Relaxed structures: Sn5Ge3Si4

In Sn5Ge3Si4, one Ge atom in 9 (next to 3 Ge and 1 Sn) was replaced by O, Al or As. All runs used one cell of 36 atoms, in which the atoms and the lattice relaxed.

Sn5Ge3Si4 (P3m1), relaxed in GAM (VASP):
{"group": "P3m1", "cell": {"a": 4.271, "c": 21.401}, "sites": [["Ge", "1a", 0, 0, 0.6549], ["Ge", "1a", 0, 0, 0.8418], ["Ge", "1c", "2/3", "1/3", 0.6925], ["Si", "1a", 0, 0, 0.9573], ["Si", "1c", "2/3", "1/3", 0.3739], ["Si", "1c", "2/3", "1/3", 0.4843], ["Si", "1c", "2/3", "1/3", 0.8077], ["Sn", "1a", 0, 0, 0.1956], ["Sn", "1a", 0, 0, 0.3318], ["Sn", "1a", 0, 0, 0.5269], ["Sn", "1c", "2/3", "1/3", 0.1349], ["Sn", "1c", "2/3", "1/3", 0.9984]]}

Sn5Ge3Si4 (P3m1), relaxed in r2SCAN+D3(BJ) (our DFT code):
{"group": "P3m1", "cell": {"a": 4.185, "c": 20.886}, "sites": [["Ge", "1a", 0, 0, 0.6557], ["Ge", "1a", 0, 0, 0.8417], ["Ge", "1c", "2/3", "1/3", 0.6915], ["Si", "1a", 0, 0, 0.9579], ["Si", "1c", "2/3", "1/3", 0.3723], ["Si", "1c", "2/3", "1/3", 0.4853], ["Si", "1c", "2/3", "1/3", 0.8078], ["Sn", "1a", 0, 0, 0.1948], ["Sn", "1a", 0, 0, 0.3291], ["Sn", "1a", 0, 0, 0.5288], ["Sn", "1c", "2/3", "1/3", 0.0003], ["Sn", "1c", "2/3", "1/3", 0.1348]]}

Sn5Ge3Si4 (P3m1), relaxed in HSE06 (our DFT code):
{"group": "P3m1", "cell": {"a": 4.202, "c": 20.921}, "sites": [["Ge", "1a", 0, 0, 0.1576], ["Ge", "1a", 0, 0, 0.345], ["Ge", "1c", "2/3", "1/3", 0.3086], ["Si", "1a", 0, 0, 0.0412], ["Si", "1c", "2/3", "1/3", 0.192], ["Si", "1c", "2/3", "1/3", 0.5152], ["Si", "1c", "2/3", "1/3", 0.6284], ["Sn", "1a", 0, 0, 0.4723], ["Sn", "1a", 0, 0, 0.671], ["Sn", "1a", 0, 0, 0.8054], ["Sn", "1c", "2/3", "1/3", 0.8644], ["Sn", "1c", "2/3", "1/3", 0.999]]}

O substituting for Ge (next to 3 Ge and 1 Sn) in Sn5Ge3Si4 (P3m1), 1 in 9, relaxed in r2SCAN (our DFT code):
36
Lattice="0 -7.3301 -0.0976 -6.3075 3.665 0.0488 0 -0.276 -20.724" pbc="T T T"
Sn 0 -2.637 -20.73
Sn -2.116 -6.318 -18.02
Sn -4.19 -2.653 -17.971
Sn 0 -2.683 -17.896
Sn 0 -7.55 -16.801
Sn -2.128 -3.92 -16.696
Sn -4.179 -0.255 -16.648
Sn -2.131 -3.948 -13.873
Sn 0 -0.253 -13.889
Sn -4.176 -0.283 -13.824
Si 0 -2.71 -13.068
Si -4.237 -2.73 -12.934
Si -2.069 0.935 -12.885
Si 0 -2.779 -10.721
Si -4.238 -2.755 -10.553
Si -2.068 0.91 -10.504
Sn -2.096 -3.953 -9.779
Sn -4.21 -0.288 -9.73
Sn 0 -0.447 -9.597
O 0 -0.909 -7.612
Ge -2.164 -3.652 -7.18
Ge -4.143 0.014 -7.131
Ge 0 -2.429 -6.642
Ge -2.129 -6.011 -6.482
Ge -4.177 -2.346 -6.433
Si 0 -2.225 -4.169
Si -2.115 -5.96 -4.093
Si -4.192 -2.295 -4.044
Ge 0 -7.179 -3.416
Ge -2.07 -3.513 -3.402
Ge -4.236 0.152 -3.354
Si 0 -7.251 -0.979
Si -2.079 -3.563 -0.961
Si -4.227 0.102 -0.913
Sn -2.111 -6.016 -0.123
Sn -4.196 -2.351 -0.074

O substituting for Ge (next to 3 Ge and 1 Sn) in Sn5Ge3Si4 (P3m1), 1 in 9, relaxed in PBEsol (our DFT code):
36
Lattice="0 -7.3093 -0.0865 -6.257 3.6547 0.0433 0 -0.2451 -20.6346" pbc="T T T"
Sn 0 -2.618 -20.641
Sn -2.109 -6.265 -17.953
Sn -4.147 -2.61 -17.909
Sn 0 -2.667 -17.819
Sn 0 -7.505 -16.74
Sn -2.119 -3.889 -16.603
Sn -4.136 -0.234 -16.559
Sn -2.116 -3.901 -13.79
Sn 0 -0.212 -13.847
Sn -4.14 -0.247 -13.747
Si 0 -2.647 -12.997
Si -4.21 -2.679 -12.857
Si -2.046 0.975 -12.814
Si 0 -2.731 -10.656
Si -4.206 -2.713 -10.489
Si -2.05 0.942 -10.445
Sn -2.077 -3.921 -9.702
Sn -4.179 -0.267 -9.659
Sn 0 -0.413 -9.521
O 0 -0.824 -7.517
Ge -2.16 -3.637 -7.103
Ge -4.096 0.018 -7.06
Ge 0 -2.405 -6.608
Ge -2.005 -6.033 -6.491
Ge -4.251 -2.379 -6.448
Si 0 -2.225 -4.151
Si -2.083 -5.961 -4.09
Si -4.173 -2.306 -4.046
Ge 0 -7.174 -3.38
Ge -2.055 -3.52 -3.424
Ge -4.201 0.134 -3.381
Si 0 -7.247 -0.952
Si -2.06 -3.565 -0.985
Si -4.196 0.09 -0.942
Sn -2.102 -6.002 -0.134
Sn -4.154 -2.347 -0.09

O substituting for Ge (next to 3 Ge and 1 Sn) in Sn5Ge3Si4 (P3m1), 1 in 9, relaxed in GAM (VASP):
36
Lattice="0 -7.4339 -0.1099 -6.4123 3.717 0.055 0 -0.3089 -21.1692" pbc="T T T"
Sn -2.144 -6.435 -18.411
Sn -4.267 -2.718 -18.356
Sn 0 -2.74 -18.295
Sn -2.159 -3.996 -17.046
Sn -4.252 -0.279 -16.991
Sn 0 -0.252 -17.026
Sn -2.159 -4.03 -14.128
Sn -4.252 -0.313 -14.073
Sn 0 -0.29 -14.116
Si 0 -2.784 -13.297
Si -4.301 -2.798 -13.187
Si -2.111 0.919 -13.132
Si 0 -2.86 -10.957
Si -4.3 -2.826 -10.817
Si -2.111 0.89 -10.762
Sn -2.136 -4.045 -10.023
Sn -4.275 -0.328 -9.968
Sn 0 -0.481 -9.864
O 0 -0.898 -7.821
Ge -2.189 -3.727 -7.357
Ge -4.222 -0.01 -7.302
Ge 0 -2.43 -6.802
Ge -2.146 -6.128 -6.594
Ge -4.266 -2.411 -6.539
Si 0 -2.244 -4.275
Si -2.151 -6.035 -4.179
Si -4.26 -2.318 -4.124
Ge 0 -7.27 -3.498
Ge -2.109 -3.551 -3.475
Ge -4.302 0.166 -3.42
Si 0 -7.336 -1.025
Si -2.116 -3.599 -0.998
Si -4.295 0.118 -0.943
Sn -2.144 -6.091 -0.168
Sn -4.267 -2.374 -0.113
Sn 0 -2.381 -0.056

O substituting for Ge (next to 3 Ge and 1 Sn) in Sn5Ge3Si4 (P3m1), 1 in 9, relaxed in r2SCAN+D3(BJ) (our DFT code):
36
Lattice="0 -7.2968 -0.093 -6.276 3.6484 0.0465 0 -0.2629 -20.6383" pbc="T T T"
Sn 0 -2.619 -20.642
Sn -2.108 -6.279 -17.945
Sn -4.167 -2.63 -17.899
Sn 0 -2.664 -17.823
Sn 0 -7.505 -16.729
Sn -2.118 -3.893 -16.619
Sn -4.157 -0.244 -16.573
Sn -2.121 -3.919 -13.811
Sn -4.154 -0.271 -13.764
Sn 0 -0.24 -13.836
Si 0 -2.684 -13.012
Si -4.218 -2.707 -12.877
Si -2.057 0.941 -12.83
Si 0 -2.748 -10.673
Si -4.218 -2.731 -10.505
Si -2.057 0.918 -10.458
Sn -2.084 -3.923 -9.735
Sn -4.191 -0.275 -9.688
Sn 0 -0.427 -9.547
O 0 -0.882 -7.564
Ge -2.156 -3.632 -7.145
Ge -4.119 0.017 -7.099
Ge 0 -2.413 -6.611
Ge -2.094 -5.993 -6.466
Ge -4.181 -2.345 -6.419
Si -2.099 -5.938 -4.08
Si 0 -2.215 -4.149
Si -4.176 -2.29 -4.033
Ge 0 -7.148 -3.393
Ge -2.063 -3.502 -3.392
Ge -4.213 0.147 -3.345
Si 0 -7.222 -0.966
Si -2.07 -3.551 -0.96
Si -4.205 0.097 -0.913
Sn -2.102 -5.992 -0.119
Sn -4.173 -2.343 -0.072

Al substituting for Ge (next to 3 Ge and 1 Sn) in Sn5Ge3Si4 (P3m1), 1 in 9, relaxed in r2SCAN (our DFT code):
{"group": "P31m", "cell": {"a": 7.251, "c": 21.075}, "sites": [["Al", "1a", 0, 0, 0.3439], ["Ge", "1a", 0, 0, 0.1589], ["Ge", "2b", "1/3", "2/3", 0.1569], ["Ge", "2b", "1/3", "2/3", 0.3433], ["Ge", "3c", 0, 0.3349, 0.3086], ["Si", "1a", 0, 0, 0.0431], ["Si", "2b", "1/3", "2/3", 0.0416], ["Si", "3c", 0, 0.3324, 0.5159], ["Si", "3c", 0, 0.3351, 0.6277], ["Si", "3c", 0, 0.3366, 0.1937], ["Sn", "1a", 0, 0, 0.4704], ["Sn", "1a", 0, 0, 0.6699], ["Sn", "1a", 0, 0, 0.8039], ["Sn", "2b", "1/3", "2/3", 0.4702], ["Sn", "2b", "1/3", "2/3", 0.6718], ["Sn", "2b", "1/3", "2/3", 0.8057], ["Sn", "3c", 0, 0.3317, 0.8653], ["Sn", "3c", 0, 0.3322, 0.9991]]}

Al substituting for Ge (next to 3 Ge and 1 Sn) in Sn5Ge3Si4 (P3m1), 1 in 9, relaxed in PBEsol (our DFT code):
{"group": "P31m", "cell": {"a": 7.24, "c": 20.946}, "sites": [["Al", "1a", 0, 0, 0.3428], ["Ge", "1a", 0, 0, 0.1603], ["Ge", "2b", "1/3", "2/3", 0.158], ["Ge", "2b", "1/3", "2/3", 0.3424], ["Ge", "3c", 0, 0.3352, 0.3085], ["Si", "1a", 0, 0, 0.0439], ["Si", "2b", "1/3", "2/3", 0.0419], ["Si", "3c", 0, 0.3325, 0.5152], ["Si", "3c", 0, 0.3353, 0.6277], ["Si", "3c", 0, 0.3364, 0.1928], ["Sn", "1a", 0, 0, 0.47], ["Sn", "1a", 0, 0, 0.6696], ["Sn", "1a", 0, 0, 0.8039], ["Sn", "2b", "1/3", "2/3", 0.4698], ["Sn", "2b", "1/3", "2/3", 0.6719], ["Sn", "2b", "1/3", "2/3", 0.8061], ["Sn", "3c", 0, 0.3312, 0.8658], ["Sn", "3c", 0, 0.332, 0.9999]]}

Al substituting for Ge (next to 3 Ge and 1 Sn) in Sn5Ge3Si4 (P3m1), 1 in 9, relaxed in GAM (VASP):
{"group": "P31m", "cell": {"a": 7.376, "c": 21.466}, "sites": [["Al", "1a", 0, 0, 0.3449], ["Ge", "1a", 0, 0, 0.1587], ["Ge", "2b", "1/3", "2/3", 0.1575], ["Ge", "2b", "1/3", "2/3", 0.3441], ["Ge", "3c", 0, 0.3326, 0.3074], ["Si", "1a", 0, 0, 0.0434], ["Si", "2b", "1/3", "2/3", 0.0426], ["Si", "3c", 0, 0.3321, 0.5165], ["Si", "3c", 0, 0.3345, 0.6259], ["Si", "3c", 0, 0.3359, 0.1932], ["Sn", "1a", 0, 0, 0.4716], ["Sn", "1a", 0, 0, 0.6678], ["Sn", "1a", 0, 0, 0.8037], ["Sn", "2b", "1/3", "2/3", 0.4724], ["Sn", "2b", "1/3", "2/3", 0.6688], ["Sn", "2b", "1/3", "2/3", 0.8045], ["Sn", "3c", 0, 0.3325, 0.8655], ["Sn", "3c", 0, 0.3328, 0.0014]]}

Al substituting for Ge (next to 3 Ge and 1 Sn) in Sn5Ge3Si4 (P3m1), 1 in 9, relaxed in r2SCAN+D3(BJ) (our DFT code):
{"group": "P31m", "cell": {"a": 7.219, "c": 20.996}, "sites": [["Al", "1a", 0, 0, 0.3439], ["Ge", "1a", 0, 0, 0.1589], ["Ge", "2b", "1/3", "2/3", 0.1569], ["Ge", "2b", "1/3", "2/3", 0.3434], ["Ge", "3c", 0, 0.335, 0.3087], ["Si", "1a", 0, 0, 0.0431], ["Si", "2b", "1/3", "2/3", 0.0415], ["Si", "3c", 0, 0.3324, 0.5158], ["Si", "3c", 0, 0.3352, 0.6277], ["Si", "3c", 0, 0.3367, 0.1937], ["Sn", "1a", 0, 0, 0.4703], ["Sn", "1a", 0, 0, 0.6699], ["Sn", "1a", 0, 0, 0.8037], ["Sn", "2b", "1/3", "2/3", 0.4702], ["Sn", "2b", "1/3", "2/3", 0.6719], ["Sn", "2b", "1/3", "2/3", 0.8055], ["Sn", "3c", 0, 0.3316, 0.8655], ["Sn", "3c", 0, 0.3322, 0.9991]]}

Al substituting for Ge (next to 3 Ge and 1 Sn) in Sn5Ge3Si4 (P3m1), 1 in 9, relaxed in HSE06 (our DFT code):
{"group": "P31m", "cell": {"a": 7.244, "c": 21.061}, "sites": [["Al", "1a", 0, 0, 0.3445], ["Ge", "1a", 0, 0, 0.1586], ["Ge", "2b", "1/3", "2/3", 0.1568], ["Ge", "2b", "1/3", "2/3", 0.3437], ["Ge", "3c", 0, 0.3351, 0.3098], ["Si", "1a", 0, 0, 0.0428], ["Si", "2b", "1/3", "2/3", 0.0413], ["Si", "3c", 0, 0.3326, 0.5156], ["Si", "3c", 0, 0.3352, 0.6276], ["Si", "3c", 0, 0.3365, 0.1943], ["Sn", "1a", 0, 0, 0.4712], ["Sn", "1a", 0, 0, 0.6692], ["Sn", "1a", 0, 0, 0.8029], ["Sn", "2b", "1/3", "2/3", 0.4708], ["Sn", "2b", "1/3", "2/3", 0.6712], ["Sn", "2b", "1/3", "2/3", 0.8046], ["Sn", "3c", 0, 0.3317, 0.8653], ["Sn", "3c", 0, 0.3323, 0.9989]]}

As substituting for Ge (next to 3 Ge and 1 Sn) in Sn5Ge3Si4 (P3m1), 1 in 9, relaxed in r2SCAN (our DFT code):
{"group": "P31m", "cell": {"a": 7.292, "c": 20.936}, "sites": [["As", "1a", 0, 0, 0.3436], ["Ge", "1a", 0, 0, 0.1586], ["Ge", "2b", "1/3", "2/3", 0.159], ["Ge", "2b", "1/3", "2/3", 0.345], ["Ge", "3c", 0, 0.34, 0.3067], ["Si", "1a", 0, 0, 0.0424], ["Si", "2b", "1/3", "2/3", 0.0427], ["Si", "3c", 0, 0.3323, 0.6278], ["Si", "3c", 0, 0.3326, 0.1911], ["Si", "3c", 0, 0.3345, 0.5148], ["Sn", "1a", 0, 0, 0.4725], ["Sn", "1a", 0, 0, 0.6714], ["Sn", "1a", 0, 0, 0.806], ["Sn", "2b", "1/3", "2/3", 0.4715], ["Sn", "2b", "1/3", "2/3", 0.6704], ["Sn", "2b", "1/3", "2/3", 0.8051], ["Sn", "3c", 0, 0.3336, 0.0005], ["Sn", "3c", 0, 0.3341, 0.8652]]}

As substituting for Ge (next to 3 Ge and 1 Sn) in Sn5Ge3Si4 (P3m1), 1 in 9, relaxed in PBEsol (our DFT code):
{"group": "P31m", "cell": {"a": 7.267, "c": 20.863}, "sites": [["As", "1a", 0, 0, 0.3433], ["Ge", "1a", 0, 0, 0.1587], ["Ge", "2b", "1/3", "2/3", 0.1596], ["Ge", "2b", "1/3", "2/3", 0.3448], ["Ge", "3c", 0, 0.3392, 0.3067], ["Si", "1a", 0, 0, 0.0423], ["Si", "2b", "1/3", "2/3", 0.043], ["Si", "3c", 0, 0.3321, 0.6278], ["Si", "3c", 0, 0.3323, 0.1907], ["Si", "3c", 0, 0.3345, 0.5146], ["Sn", "1a", 0, 0, 0.4723], ["Sn", "1a", 0, 0, 0.6715], ["Sn", "1a", 0, 0, 0.806], ["Sn", "2b", "1/3", "2/3", 0.4714], ["Sn", "2b", "1/3", "2/3", 0.6702], ["Sn", "2b", "1/3", "2/3", 0.8048], ["Sn", "3c", 0, 0.3338, 0.0007], ["Sn", "3c", 0, 0.3345, 0.8656]]}

As substituting for Ge (next to 3 Ge and 1 Sn) in Sn5Ge3Si4 (P3m1), 1 in 9, relaxed in GAM (VASP):
{"group": "P31m", "cell": {"a": 7.407, "c": 21.407}, "sites": [["As", "1a", 0, 0, 0.3449], ["Ge", "1a", 0, 0, 0.158], ["Ge", "2b", "1/3", "2/3", 0.1585], ["Ge", "2b", "1/3", "2/3", 0.3461], ["Ge", "3c", 0, 0.3381, 0.3058], ["Si", "1a", 0, 0, 0.043], ["Si", "2b", "1/3", "2/3", 0.0433], ["Si", "3c", 0, 0.3324, 0.1912], ["Si", "3c", 0, 0.3325, 0.626], ["Si", "3c", 0, 0.3345, 0.516], ["Sn", "1a", 0, 0, 0.4747], ["Sn", "1a", 0, 0, 0.6686], ["Sn", "1a", 0, 0, 0.8047], ["Sn", "2b", "1/3", "2/3", 0.4736], ["Sn", "2b", "1/3", "2/3", 0.6678], ["Sn", "2b", "1/3", "2/3", 0.8041], ["Sn", "3c", 0, 0.3335, 0.0023], ["Sn", "3c", 0, 0.334, 0.8652]]}

As substituting for Ge (next to 3 Ge and 1 Sn) in Sn5Ge3Si4 (P3m1), 1 in 9, relaxed in r2SCAN+D3(BJ) (our DFT code):
{"group": "P31m", "cell": {"a": 7.26, "c": 20.849}, "sites": [["As", "1a", 0, 0, 0.3435], ["Ge", "1a", 0, 0, 0.1587], ["Ge", "2b", "1/3", "2/3", 0.1591], ["Ge", "2b", "1/3", "2/3", 0.3449], ["Ge", "3c", 0, 0.3399, 0.3069], ["Si", "1a", 0, 0, 0.0424], ["Si", "2b", "1/3", "2/3", 0.0428], ["Si", "3c", 0, 0.3323, 0.6277], ["Si", "3c", 0, 0.3325, 0.1911], ["Si", "3c", 0, 0.3345, 0.5146], ["Sn", "1a", 0, 0, 0.4723], ["Sn", "1a", 0, 0, 0.6715], ["Sn", "1a", 0, 0, 0.8059], ["Sn", "2b", "1/3", "2/3", 0.4714], ["Sn", "2b", "1/3", "2/3", 0.6704], ["Sn", "2b", "1/3", "2/3", 0.8049], ["Sn", "3c", 0, 0.3336, 0.0005], ["Sn", "3c", 0, 0.3342, 0.8654]]}
